Relaxed structures from a DFT study of Se on Ge's site in Ge (Fd-3m)

They can include metastable forms and reference structures, such as a clean host or a free molecule. Learned potentials proposed many of the starting structures, and made any amorphous part.

A periodic cell (Ge53Se, charge +2), relaxed in r2SCAN:
54
Lattice="8.5147 -8.5147 0 8.5147 0 8.5147 0 -8.5147 8.5147" pbc="T T T"
Ge 4.969 -3.546 2.125
Ge 7.738 -6.322 2.202
Ge 2.197 -0.777 2.205
Ge 3.545 -4.967 3.532
Ge 9.17 -10.658 3.566
Ge 6.368 -7.856 3.566
Ge 4.978 -6.357 4.946
Ge 7.786 -3.557 4.945
Ge 2.152 -3.534 4.945
Ge 4.959 -0.734 4.947
Ge 7.798 -9.229 4.994
Ge 10.65 -6.38 4.992
Ge 9.194 -13.462 6.361
Ge 6.38 -10.653 6.403
Ge 12.054 -10.632 6.39
Ge 3.573 -7.84 6.361
Ge 9.225 -7.803 6.391
Ge 6.399 -4.972 6.39
Ge 2.233 -6.287 7.715
Ge 7.7 -0.809 7.717
Ge 7.818 -12.047 7.806
Ge 4.988 -9.215 7.807
Ge 10.64 -9.218 7.795
Ge 7.81 -6.388 7.795
Ge 13.463 -6.393 7.807
Ge 10.632 -3.561 7.807
Ge 4.969 -3.545 7.769
Se 9.23 -16.314 9.17
Ge 6.377 -13.469 9.188
Ge 3.561 -10.652 9.189
Ge 9.23 -10.629 9.223
Ge 6.403 -7.8 9.224
Ge 12.049 -7.806 9.225
Ge 9.221 -4.977 9.225
Ge 12.093 -13.454 9.285
Ge 14.872 -10.668 9.29
Ge 10.645 -12.03 10.639
Ge 7.808 -9.224 10.627
Ge 13.444 -9.224 10.643
Ge 5.003 -6.386 10.641
Ge 10.643 -6.383 10.629
Ge 7.802 -3.582 10.642
Ge 6.393 -10.639 12.047
Ge 9.226 -7.803 12.041
Ge 12.082 -16.269 12.081
Ge 9.277 -13.465 12.078
Ge 14.896 -13.478 12.092
Ge 12.065 -10.649 12.091
Ge 13.481 -12.063 13.493
Ge 10.633 -9.212 13.454
Ge 7.817 -6.398 13.455
Ge 14.879 -16.284 14.876
Ge 12.068 -13.471 14.918
Ge 9.257 -10.659 14.876

A periodic cell (Ge53Se), relaxed in r2SCAN:
54
Lattice="8.5147 -8.5147 0 8.5147 0 8.5147 0 -8.5147 8.5147" pbc="T T T"
Ge 2.281 -0.827 2.149
Ge 7.678 -6.206 2.155
Ge 4.967 -3.544 2.171
Ge 9.254 -10.642 3.558
Ge 6.375 -7.752 3.553
Ge 3.535 -4.967 3.577
Ge 7.815 -9.195 4.929
Ge 10.621 -6.391 4.943
Ge 4.938 -6.384 5.001
Ge 2.119 -3.56 4.997
Ge 7.795 -3.52 4.995
Ge 4.975 -0.706 4.988
Ge 9.174 -13.482 6.404
Ge 6.392 -10.614 6.355
Ge 12.06 -10.64 6.404
Ge 3.526 -7.835 6.411
Ge 9.215 -7.796 6.392
Ge 6.374 -4.955 6.405
Ge 7.783 -0.723 7.723
Ge 7.778 -12.03 7.794
Ge 4.975 -9.236 7.8
Ge 10.636 -9.214 7.8
Ge 2.112 -6.378 7.787
Ge 7.797 -6.378 7.803
Ge 13.462 -6.366 7.794
Ge 10.656 -3.56 7.797
Ge 4.951 -3.548 7.827
Ge 6.321 -13.413 9.213
Ge 3.605 -10.702 9.221
Ge 9.215 -10.633 9.224
Ge 14.907 -10.621 9.244
Ge 6.378 -7.8 9.226
Ge 12.056 -7.792 9.223
Ge 9.223 -4.961 9.225
Se 9.179 -16.347 9.323
Ge 12.034 -13.491 9.27
Ge 7.794 -9.22 10.636
Ge 13.484 -9.191 10.644
Ge 10.646 -6.371 10.638
Ge 7.822 -3.532 10.642
Ge 10.618 -12.046 10.656
Ge 4.963 -6.395 10.656
Ge 12.072 -16.337 12.082
Ge 14.896 -13.462 12.055
Ge 9.193 -13.45 12.086
Ge 6.391 -10.627 12.084
Ge 12.067 -10.629 12.057
Ge 9.219 -7.796 12.053
Ge 13.478 -12.05 13.471
Ge 10.638 -9.219 13.455
Ge 7.794 -6.376 13.451
Ge 14.891 -16.285 14.896
Ge 12.051 -13.484 14.873
Ge 9.254 -10.643 14.902

A periodic cell (Ge53Se, charge +1, atomic moments summing to 0.6 μB), relaxed in r2SCAN:
54
Lattice="8.5147 -8.5147 0 8.5147 0 8.5147 0 -8.5147 8.5147" pbc="T T T"
Ge 4.97 -3.544 2.136
Ge 7.709 -6.274 2.18
Ge 2.239 -0.807 2.18
Ge 3.547 -4.968 3.544
Ge 9.213 -10.656 3.559
Ge 6.374 -7.816 3.559
Ge 7.809 -9.221 4.964
Ge 4.965 -6.372 4.963
Ge 10.639 -6.389 4.967
Ge 2.141 -3.551 4.963
Ge 7.794 -3.541 4.96
Ge 4.972 -0.721 4.961
Ge 9.19 -13.47 6.373
Ge 6.389 -10.64 6.384
Ge 12.062 -10.639 6.389
Ge 3.56 -7.837 6.373
Ge 9.224 -7.805 6.39
Ge 6.391 -4.965 6.389
Ge 2.185 -6.329 7.731
Ge 7.743 -0.773 7.714
Ge 7.803 -12.046 7.801
Ge 4.984 -9.224 7.802
Ge 10.643 -9.222 7.794
Ge 7.807 -6.385 7.793
Ge 13.467 -6.386 7.804
Ge 10.644 -3.563 7.803
Ge 4.966 -3.549 7.791
Se 9.217 -16.327 9.218
Ge 6.356 -13.45 9.203
Ge 3.579 -10.672 9.202
Ge 9.228 -10.634 9.222
Ge 6.396 -7.8 9.223
Ge 12.054 -7.807 9.225
Ge 9.223 -4.974 9.224
Ge 12.07 -13.474 9.269
Ge 14.893 -10.65 9.264
Ge 10.637 -12.044 10.643
Ge 7.806 -9.223 10.628
Ge 13.466 -9.217 10.643
Ge 4.986 -6.392 10.644
Ge 10.647 -6.382 10.631
Ge 7.812 -3.563 10.642
Ge 9.226 -7.803 12.045
Ge 12.08 -16.304 12.077
Ge 9.24 -13.463 12.078
Ge 14.898 -13.475 12.075
Ge 6.394 -10.634 12.057
Ge 12.068 -10.647 12.075
Ge 13.481 -12.063 13.486
Ge 10.639 -9.219 13.453
Ge 7.809 -6.391 13.453
Ge 14.887 -16.289 14.884
Ge 12.061 -13.484 14.901
Ge 9.257 -10.657 14.883

A periodic cell (Ge53Se), relaxed in r2SCAN:
54
Lattice="8.5147 -8.5147 0 8.5147 0 8.5147 0 -8.5147 8.5147" pbc="T T T"
Ge 7.675 -6.222 2.17
Ge 4.953 -3.55 2.164
Ge 2.27 -0.86 2.196
Ge 9.238 -10.67 3.583
Ge 6.37 -7.774 3.558
Ge 3.536 -4.979 3.581
Ge 7.807 -9.212 4.952
Ge 4.935 -6.407 4.999
Ge 10.627 -6.396 4.956
Ge 2.11 -3.585 5.006
Ge 7.791 -3.543 4.991
Ge 4.966 -0.72 4.995
Ge 9.179 -13.507 6.424
Ge 12.054 -10.663 6.407
Ge 6.394 -10.635 6.384
Ge 3.528 -7.856 6.418
Ge 9.221 -7.808 6.396
Ge 6.37 -4.977 6.406
Ge 7.759 -0.765 7.722
Ge 7.785 -12.056 7.818
Ge 4.973 -9.247 7.819
Ge 10.64 -9.229 7.805
Ge 2.134 -6.388 7.794
Ge 7.8 -6.393 7.808
Ge 13.468 -6.375 7.813
Ge 4.948 -3.57 7.832
Ge 10.654 -3.561 7.814
Ge 6.327 -13.428 9.244
Ge 3.587 -10.69 9.246
Ge 9.22 -10.643 9.235
Ge 6.385 -7.812 9.237
Ge 12.052 -7.802 9.232
Ge 9.224 -4.974 9.233
Se 9.187 -16.352 9.279
Ge 12.044 -13.512 9.291
Ge 14.897 -10.649 9.254
Ge 10.618 -12.065 10.665
Ge 7.796 -9.236 10.65
Ge 13.472 -9.212 10.65
Ge 4.97 -6.416 10.676
Ge 10.64 -6.388 10.651
Ge 7.814 -3.558 10.656
Ge 12.064 -16.354 12.092
Ge 9.189 -13.469 12.09
Ge 14.901 -13.488 12.082
Ge 6.379 -10.645 12.09
Ge 12.058 -10.646 12.073
Ge 9.219 -7.813 12.068
Ge 13.481 -12.061 13.484
Ge 10.626 -9.241 13.479
Ge 7.797 -6.404 13.482
Ge 14.882 -16.313 14.913
Ge 12.054 -13.488 14.896
Ge 9.233 -10.671 14.913

A periodic cell (Ge53Se), relaxed in r2SCAN:
54
Lattice="8.5147 -8.5147 0 8.5147 0 8.5147 0 -8.5147 8.5147" pbc="T T T"
Se 8.795 -8.238 1.191
Ge 4.974 -3.539 2.148
Ge 7.681 -6.229 2.222
Ge 2.279 -0.842 2.223
Ge 9.234 -10.69 3.567
Ge 6.345 -7.791 3.56
Ge 3.544 -4.969 3.556
Ge 7.831 -9.197 4.916
Ge 4.929 -6.392 4.983
Ge 10.652 -6.374 4.955
Ge 2.119 -3.591 4.99
Ge 7.795 -3.535 4.985
Ge 4.976 -0.717 4.986
Ge 6.414 -10.613 6.344
Ge 12.052 -10.656 6.385
Ge 3.513 -7.795 6.441
Ge 9.233 -7.796 6.375
Ge 6.374 -4.976 6.383
Ge 9.232 -13.52 6.45
Ge 7.703 -0.817 7.726
Ge 7.819 -12.024 7.766
Ge 5.002 -9.207 7.764
Ge 10.646 -9.218 7.788
Ge 7.811 -6.382 7.787
Ge 13.487 -6.364 7.801
Ge 4.913 -3.601 7.784
Ge 10.665 -3.544 7.8
Ge 1.969 -6.55 7.933
Ge 11.996 -13.545 9.211
Ge 6.375 -13.404 9.197
Ge 3.623 -10.654 9.195
Ge 14.834 -10.709 9.21
Ge 9.227 -10.628 9.223
Ge 6.398 -7.8 9.223
Ge 12.064 -7.793 9.212
Ge 9.234 -4.964 9.212
Ge 10.656 -12.048 10.621
Ge 7.813 -9.214 10.64
Ge 13.478 -9.22 10.614
Ge 4.977 -6.374 10.623
Ge 10.647 -6.381 10.631
Ge 7.807 -3.552 10.617
Ge 12.105 -16.302 12.079
Ge 14.908 -13.477 12.056
Ge 9.243 -13.431 12.081
Ge 6.398 -10.629 12.074
Ge 12.071 -10.633 12.053
Ge 9.232 -7.796 12.067
Ge 13.497 -12.047 13.46
Ge 10.67 -9.207 13.467
Ge 7.822 -6.362 13.471
Ge 14.906 -16.286 14.888
Ge 12.079 -13.467 14.887
Ge 9.262 -10.64 14.884

A periodic cell (Ge127Se, charge +2), relaxed in r2SCAN:
128
Lattice="11.353 -11.353 0 11.353 0 11.353 0 -11.353 11.353" pbc="T T T"
Ge 7.796 -6.378 2.145
Ge 4.977 -3.559 2.146
Ge 10.55 -9.134 2.219
Ge 2.222 -0.805 2.223
Ge 6.375 -7.81 3.542
Ge 3.542 -4.977 3.542
Ge 12.019 -13.504 3.571
Ge 9.203 -10.687 3.569
Ge 10.642 -12.065 4.998
Ge 7.801 -9.211 4.971
Ge 13.483 -9.224 4.997
Ge 4.97 -6.383 4.966
Ge 10.629 -6.381 4.972
Ge 2.144 -3.554 4.973
Ge 7.804 -3.551 4.964
Ge 4.974 -0.725 4.972
Ge 12.05 -16.318 6.384
Ge 9.214 -13.491 6.397
Ge 14.897 -13.478 6.393
Ge 6.388 -10.656 6.384
Ge 12.062 -10.643 6.404
Ge 3.547 -7.806 6.374
Ge 9.227 -7.809 6.392
Ge 6.387 -4.966 6.381
Ge 10.647 -14.898 7.812
Ge 7.809 -12.061 7.813
Ge 13.483 -12.065 7.816
Ge 4.977 -9.21 7.795
Ge 10.642 -9.223 7.816
Ge 16.315 -9.228 7.812
Ge 2.145 -6.377 7.795
Ge 7.803 -6.385 7.801
Ge 13.478 -6.39 7.813
Ge 4.969 -3.551 7.801
Ge 10.628 -3.558 7.795
Ge 7.796 -0.726 7.795
Ge 12.027 -19.133 9.2
Ge 9.216 -16.313 9.219
Ge 14.899 -16.311 9.225
Ge 6.393 -13.489 9.22
Ge 12.06 -13.479 9.229
Ge 17.73 -13.48 9.225
Ge 3.571 -10.677 9.202
Ge 9.226 -10.644 9.229
Ge 14.897 -10.642 9.229
Ge 6.394 -7.807 9.225
Ge 12.063 -7.808 9.229
Ge 9.225 -4.975 9.225
Ge 10.645 -17.715 10.644
Ge 7.812 -14.896 10.649
Ge 13.485 -14.893 10.644
Ge 4.992 -12.062 10.645
Ge 10.646 -12.06 10.646
Ge 16.312 -12.066 10.644
Ge 7.813 -9.221 10.644
Ge 13.478 -9.229 10.647
Ge 19.131 -9.226 10.644
Ge 2.211 -9.14 10.559
Ge 4.974 -6.381 10.63
Ge 10.64 -6.395 10.643
Ge 16.312 -6.392 10.649
Ge 7.8 -3.554 10.629
Ge 13.479 -3.573 10.645
Ge 10.556 -0.795 10.557
Ge 9.197 -19.133 12.024
Ge 6.386 -16.32 12.048
Ge 3.573 -13.507 12.026
Se 12.064 -22 12.077
Ge 14.921 -19.138 12.101
Ge 12.065 -16.305 12.062
Ge 17.739 -16.319 12.072
Ge 9.229 -13.476 12.062
Ge 14.899 -13.48 12.067
Ge 20.555 -13.502 12.103
Ge 6.401 -10.641 12.062
Ge 12.061 -10.644 12.062
Ge 17.723 -10.646 12.062
Ge 9.226 -7.806 12.068
Ge 14.894 -7.811 12.062
Ge 12.06 -4.983 12.062
Ge 13.483 -17.715 13.484
Ge 10.648 -14.891 13.482
Ge 16.316 -14.9 13.482
Ge 7.816 -12.06 13.482
Ge 13.479 -12.061 13.479
Ge 19.129 -12.067 13.485
Ge 4.994 -9.224 13.484
Ge 10.646 -9.228 13.479
Ge 16.309 -9.228 13.483
Ge 7.807 -6.391 13.482
Ge 13.478 -6.398 13.483
Ge 10.641 -3.576 13.484
Ge 14.921 -21.956 14.924
Ge 17.744 -19.15 14.912
Ge 12.102 -19.138 14.923
Ge 9.229 -16.31 14.893
Ge 14.907 -16.313 14.911
Ge 20.567 -16.328 14.911
Ge 6.395 -13.477 14.894
Ge 12.067 -13.477 14.9
Ge 17.728 -13.491 14.912
Ge 9.229 -10.639 14.9
Ge 14.895 -10.649 14.899
Ge 12.056 -7.81 14.9
Ge 16.322 -17.737 16.327
Ge 13.48 -14.896 16.32
Ge 19.155 -14.904 16.327
Ge 10.644 -12.064 16.313
Ge 16.314 -12.062 16.321
Ge 7.81 -9.226 16.32
Ge 13.483 -9.225 16.313
Ge 10.644 -6.393 16.319
Ge 17.736 -21.984 17.737
Ge 20.569 -19.151 17.737
Ge 14.908 -19.149 17.749
Ge 12.074 -16.322 17.737
Ge 17.738 -16.32 17.746
Ge 9.225 -13.48 17.727
Ge 14.906 -13.489 17.737
Ge 12.063 -10.643 17.725
Ge 13.48 -12.061 19.138
Ge 10.645 -9.226 19.136
Ge 19.156 -17.74 19.164
Ge 16.319 -14.902 19.164
Ge 20.551 -21.961 20.553
Ge 17.728 -19.151 20.573
Ge 14.905 -16.327 20.573
Ge 12.096 -13.505 20.554

A periodic cell (Ge127Se), relaxed in r2SCAN:
128
Lattice="11.353 -11.353 0 11.353 0 11.353 0 -11.353 11.353" pbc="T T T"
Ge 7.798 -6.376 2.138
Ge 4.975 -3.556 2.138
Ge 10.543 -9.122 2.229
Ge 2.23 -0.81 2.224
Ge 12.051 -13.499 3.568
Ge 9.207 -10.652 3.568
Ge 6.385 -7.803 3.55
Ge 3.547 -4.967 3.551
Ge 10.644 -12.065 4.979
Ge 7.799 -9.221 4.977
Ge 13.483 -9.225 4.981
Ge 4.969 -6.385 4.976
Ge 10.641 -6.379 4.978
Ge 2.133 -3.555 4.978
Ge 7.8 -3.552 4.979
Ge 4.975 -0.714 4.978
Ge 12.06 -16.319 6.391
Ge 9.222 -13.485 6.391
Ge 14.896 -13.476 6.388
Ge 6.386 -10.642 6.393
Ge 12.062 -10.644 6.391
Ge 3.547 -7.803 6.393
Ge 9.228 -7.808 6.388
Ge 6.384 -4.969 6.399
Ge 10.644 -14.901 7.812
Ge 7.808 -12.064 7.811
Ge 13.482 -12.063 7.814
Ge 4.971 -9.222 7.809
Ge 10.645 -9.227 7.814
Ge 16.319 -9.224 7.809
Ge 2.13 -6.38 7.809
Ge 7.809 -6.392 7.814
Ge 13.484 -6.39 7.81
Ge 10.64 -3.554 7.808
Ge 4.965 -3.544 7.812
Ge 7.799 -0.714 7.806
Ge 12.049 -19.144 9.212
Ge 9.219 -16.317 9.223
Ge 14.901 -16.319 9.23
Ge 6.39 -13.487 9.222
Ge 12.059 -13.479 9.229
Ge 17.738 -13.479 9.232
Ge 3.563 -10.66 9.21
Ge 9.226 -10.647 9.229
Ge 14.898 -10.638 9.227
Ge 6.384 -7.805 9.233
Ge 12.065 -7.807 9.228
Ge 9.224 -4.966 9.231
Ge 10.645 -17.73 10.647
Ge 7.808 -14.9 10.648
Ge 13.483 -14.898 10.648
Ge 4.98 -12.065 10.647
Ge 16.316 -12.062 10.648
Ge 2.208 -9.154 10.563
Ge 7.81 -9.226 10.648
Ge 19.147 -9.223 10.644
Ge 10.645 -6.391 10.649
Ge 16.322 -6.388 10.649
Ge 13.485 -3.565 10.644
Ge 7.803 -3.55 10.649
Ge 10.564 -0.796 10.553
Ge 10.645 -12.064 10.655
Ge 13.483 -9.225 10.653
Ge 4.969 -6.384 10.652
Ge 9.2 -19.135 12.049
Ge 3.57 -13.506 12.046
Se 12.054 -21.995 12.062
Ge 14.91 -19.149 12.076
Ge 6.386 -16.316 12.06
Ge 12.061 -16.312 12.064
Ge 17.739 -16.319 12.068
Ge 9.223 -13.481 12.067
Ge 14.898 -13.479 12.068
Ge 20.566 -13.491 12.076
Ge 6.392 -10.643 12.064
Ge 12.062 -10.641 12.069
Ge 17.732 -10.641 12.063
Ge 9.226 -7.807 12.068
Ge 14.902 -7.803 12.066
Ge 12.064 -4.973 12.065
Ge 13.48 -17.733 13.484
Ge 10.643 -14.899 13.489
Ge 16.321 -14.899 13.487
Ge 7.807 -12.065 13.49
Ge 13.481 -12.063 13.491
Ge 19.153 -12.058 13.483
Ge 4.976 -9.228 13.485
Ge 10.645 -9.226 13.492
Ge 16.319 -9.224 13.489
Ge 7.808 -6.387 13.486
Ge 13.485 -6.39 13.489
Ge 10.647 -3.556 13.484
Ge 14.918 -21.984 14.922
Ge 17.743 -19.157 14.904
Ge 12.073 -19.14 14.923
Ge 9.222 -16.315 14.907
Ge 14.901 -16.316 14.903
Ge 20.578 -16.322 14.903
Ge 6.386 -13.482 14.905
Ge 12.063 -13.482 14.907
Ge 17.739 -13.479 14.902
Ge 9.222 -10.643 14.906
Ge 14.902 -10.644 14.906
Ge 12.063 -7.804 14.906
Ge 16.322 -17.739 16.318
Ge 13.482 -14.905 16.327
Ge 19.162 -14.899 16.319
Ge 10.64 -12.067 16.325
Ge 16.324 -12.062 16.326
Ge 7.805 -9.227 16.326
Ge 13.487 -9.223 16.326
Ge 10.646 -6.386 16.325
Ge 17.738 -21.993 17.744
Ge 14.905 -19.153 17.741
Ge 20.575 -19.156 17.736
Ge 12.063 -16.32 17.746
Ge 17.741 -16.318 17.733
Ge 9.222 -13.482 17.744
Ge 14.904 -13.484 17.737
Ge 12.062 -10.643 17.732
Ge 19.16 -17.738 19.156
Ge 16.324 -14.903 19.157
Ge 13.482 -12.063 19.15
Ge 10.645 -9.227 19.152
Ge 20.559 -21.981 20.562
Ge 17.735 -19.15 20.572
Ge 14.909 -16.325 20.573
Ge 12.08 -13.501 20.561

A periodic cell (Ge127Se, charge +1, atomic moments summing to 0.5 μB), relaxed in r2SCAN:
128
Lattice="11.353 -11.353 0 11.353 0 11.353 0 -11.353 11.353" pbc="T T T"
Ge 7.797 -6.38 2.142
Ge 4.975 -3.557 2.141
Ge 10.539 -9.121 2.228
Ge 2.234 -0.815 2.227
Ge 12.042 -13.507 3.568
Ge 9.199 -10.665 3.568
Ge 6.379 -7.809 3.551
Ge 3.545 -4.973 3.551
Ge 10.65 -12.058 4.978
Ge 7.799 -9.217 4.979
Ge 13.478 -9.228 4.979
Ge 4.967 -6.388 4.976
Ge 10.635 -6.383 4.978
Ge 2.137 -3.556 4.979
Ge 7.807 -3.549 4.976
Ge 4.972 -0.719 4.978
Ge 12.057 -16.324 6.387
Ge 9.223 -13.483 6.383
Ge 14.901 -13.484 6.395
Ge 6.383 -10.649 6.387
Ge 12.063 -10.643 6.399
Ge 3.543 -7.811 6.388
Ge 9.221 -7.804 6.395
Ge 6.386 -4.968 6.391
Ge 10.647 -14.896 7.802
Ge 7.812 -12.061 7.803
Ge 13.483 -12.066 7.811
Ge 4.975 -9.218 7.804
Ge 10.641 -9.224 7.812
Ge 16.313 -9.228 7.806
Ge 2.138 -6.38 7.804
Ge 7.803 -6.384 7.813
Ge 13.48 -6.394 7.806
Ge 4.97 -3.552 7.812
Ge 10.636 -3.558 7.804
Ge 7.797 -0.718 7.804
Ge 12.037 -19.14 9.204
Ge 9.219 -16.312 9.212
Ge 14.898 -16.317 9.231
Ge 6.394 -13.487 9.213
Ge 12.06 -13.481 9.227
Ge 17.735 -13.481 9.232
Ge 3.566 -10.669 9.203
Ge 9.225 -10.645 9.227
Ge 14.896 -10.643 9.227
Ge 6.388 -7.807 9.231
Ge 12.063 -7.809 9.227
Ge 9.225 -4.97 9.232
Ge 10.641 -17.72 10.64
Ge 7.806 -14.902 10.643
Ge 13.483 -14.895 10.645
Ge 4.986 -12.065 10.64
Ge 10.643 -12.063 10.645
Ge 16.314 -12.064 10.645
Ge 7.812 -9.224 10.645
Ge 13.477 -9.23 10.648
Ge 19.142 -9.223 10.642
Ge 2.209 -9.146 10.556
Ge 4.972 -6.382 10.639
Ge 10.643 -6.393 10.645
Ge 16.317 -6.391 10.646
Ge 7.799 -3.555 10.64
Ge 13.484 -3.565 10.642
Ge 10.561 -0.793 10.553
Ge 9.2 -19.132 12.039
Ge 3.575 -13.507 12.04
Se 12.062 -21.995 12.054
Ge 14.915 -19.142 12.083
Ge 6.385 -16.322 12.059
Ge 12.062 -16.31 12.061
Ge 17.737 -16.321 12.069
Ge 9.224 -13.482 12.06
Ge 14.899 -13.48 12.067
Ge 20.56 -13.497 12.083
Ge 6.395 -10.643 12.061
Ge 12.059 -10.648 12.065
Ge 17.729 -10.643 12.061
Ge 9.225 -7.806 12.066
Ge 14.896 -7.809 12.061
Ge 12.063 -4.977 12.061
Ge 13.484 -17.723 13.48
Ge 10.643 -14.897 13.483
Ge 16.32 -14.9 13.482
Ge 7.81 -12.064 13.483
Ge 13.479 -12.064 13.482
Ge 19.143 -12.063 13.48
Ge 4.983 -9.223 13.48
Ge 10.644 -9.227 13.481
Ge 16.314 -9.225 13.483
Ge 7.807 -6.387 13.481
Ge 13.482 -6.392 13.484
Ge 10.644 -3.563 13.479
Ge 14.925 -21.974 14.92
Ge 17.743 -19.153 14.903
Ge 12.084 -19.133 14.919
Ge 9.227 -16.315 14.903
Ge 14.905 -16.315 14.903
Ge 20.572 -16.322 14.903
Ge 6.391 -13.479 14.903
Ge 12.063 -13.482 14.902
Ge 17.736 -13.486 14.903
Ge 9.225 -10.642 14.901
Ge 14.898 -10.647 14.899
Ge 12.059 -7.808 14.899
Ge 16.321 -17.738 16.317
Ge 13.48 -14.903 16.319
Ge 19.159 -14.901 16.32
Ge 10.644 -12.063 16.318
Ge 16.322 -12.062 16.316
Ge 7.804 -9.227 16.318
Ge 13.482 -9.225 16.316
Ge 10.645 -6.386 16.315
Ge 17.739 -21.991 17.741
Ge 14.904 -19.155 17.737
Ge 20.57 -19.151 17.727
Ge 12.067 -16.32 17.741
Ge 17.738 -16.32 17.735
Ge 9.229 -13.478 17.742
Ge 14.907 -13.487 17.727
Ge 12.063 -10.643 17.731
Ge 13.487 -12.066 19.138
Ge 10.64 -9.22 19.138
Ge 19.157 -17.739 19.154
Ge 16.321 -14.903 19.154
Ge 20.559 -21.971 20.555
Ge 17.732 -19.153 20.568
Ge 14.905 -16.326 20.568
Ge 12.087 -13.499 20.555

A periodic cell (Ge127Se), relaxed in r2SCAN:
128
Lattice="11.353 -11.353 0 11.353 0 11.353 0 -11.353 11.353" pbc="T T T"
Ge 7.789 -6.372 2.139
Ge 4.982 -3.565 2.139
Ge 10.526 -9.083 2.192
Ge 2.267 -0.832 2.194
Ge 12.076 -13.495 3.562
Ge 9.212 -10.629 3.558
Ge 6.385 -7.808 3.558
Ge 3.546 -4.97 3.557
Ge 10.652 -12.052 4.956
Ge 7.795 -9.226 4.978
Ge 13.473 -9.233 4.961
Ge 4.964 -6.391 4.974
Ge 10.639 -6.373 4.983
Ge 2.129 -3.56 4.979
Ge 7.803 -3.55 4.975
Ge 4.981 -0.713 4.982
Ge 12.061 -16.323 6.403
Ge 9.23 -13.479 6.379
Ge 14.899 -13.483 6.391
Ge 6.384 -10.647 6.403
Ge 12.061 -10.643 6.394
Ge 3.543 -7.811 6.401
Ge 9.221 -7.806 6.392
Ge 6.381 -4.971 6.4
Ge 10.638 -14.898 7.805
Ge 7.811 -12.069 7.803
Ge 13.481 -12.063 7.807
Ge 4.959 -9.229 7.815
Ge 10.64 -9.225 7.807
Ge 16.316 -9.219 7.802
Ge 2.124 -6.396 7.815
Ge 7.803 -6.389 7.813
Ge 13.484 -6.391 7.801
Ge 4.963 -3.549 7.812
Ge 10.64 -3.548 7.809
Ge 7.804 -0.714 7.809
Ge 12.027 -19.152 9.221
Ge 9.214 -16.313 9.226
Ge 14.897 -16.329 9.234
Ge 6.392 -13.489 9.224
Ge 12.058 -13.481 9.229
Ge 17.74 -13.485 9.237
Ge 3.553 -10.676 9.222
Ge 9.224 -10.649 9.23
Ge 14.898 -10.639 9.227
Ge 6.378 -7.808 9.235
Ge 12.066 -7.81 9.227
Ge 9.223 -4.966 9.236
Ge 10.586 -0.771 10.531
Ge 10.628 -17.726 10.649
Ge 7.795 -14.907 10.648
Ge 13.478 -14.903 10.642
Ge 4.978 -12.077 10.649
Ge 10.64 -12.066 10.647
Ge 16.314 -12.063 10.641
Ge 2.171 -9.177 10.565
Ge 7.804 -9.228 10.643
Ge 13.482 -9.224 10.646
Ge 19.143 -9.219 10.645
Ge 10.643 -6.394 10.641
Ge 16.326 -6.38 10.645
Ge 13.488 -3.565 10.645
Ge 4.959 -6.394 10.654
Ge 7.803 -3.551 10.654
Se 12.052 -22.007 12.064
Ge 14.892 -19.168 12.092
Ge 9.171 -19.113 12.06
Ge 6.382 -16.325 12.085
Ge 12.056 -16.314 12.068
Ge 17.733 -16.325 12.085
Ge 3.593 -13.535 12.06
Ge 9.217 -13.486 12.066
Ge 14.896 -13.483 12.066
Ge 20.583 -13.479 12.077
Ge 6.39 -10.649 12.068
Ge 12.061 -10.646 12.07
Ge 17.73 -10.643 12.065
Ge 9.222 -7.81 12.068
Ge 14.903 -7.802 12.064
Ge 12.062 -4.978 12.064
Ge 13.467 -17.735 13.488
Ge 10.636 -14.899 13.486
Ge 16.314 -14.896 13.489
Ge 7.804 -12.067 13.486
Ge 13.479 -12.066 13.485
Ge 19.159 -12.05 13.479
Ge 4.971 -9.239 13.49
Ge 10.641 -9.228 13.485
Ge 16.317 -9.221 13.483
Ge 7.81 -6.391 13.49
Ge 13.484 -6.389 13.483
Ge 10.657 -3.549 13.482
Ge 14.921 -22.011 14.925
Ge 17.739 -19.164 14.907
Ge 12.051 -19.136 14.926
Ge 9.222 -16.322 14.911
Ge 14.894 -16.321 14.907
Ge 20.584 -16.317 14.906
Ge 6.384 -13.485 14.91
Ge 12.061 -13.488 14.911
Ge 17.744 -13.477 14.903
Ge 9.219 -10.646 14.91
Ge 14.902 -10.647 14.906
Ge 12.062 -7.808 14.907
Ge 16.319 -17.74 16.313
Ge 13.476 -14.908 16.326
Ge 19.16 -14.9 16.317
Ge 10.637 -12.07 16.32
Ge 16.325 -12.061 16.32
Ge 7.797 -9.232 16.325
Ge 13.484 -9.225 16.32
Ge 10.648 -6.384 16.322
Ge 14.898 -19.161 17.732
Ge 20.572 -19.157 17.733
Ge 17.739 -16.322 17.737
Ge 14.904 -13.487 17.733
Ge 12.06 -10.648 17.733
Ge 17.735 -22.003 17.759
Ge 12.056 -16.323 17.757
Ge 9.222 -13.484 17.752
Ge 13.482 -12.069 19.141
Ge 10.637 -9.226 19.141
Ge 19.158 -17.739 19.153
Ge 16.32 -14.903 19.154
Ge 20.557 -21.977 20.561
Ge 17.732 -19.152 20.576
Ge 14.906 -16.33 20.574
Ge 12.086 -13.504 20.56
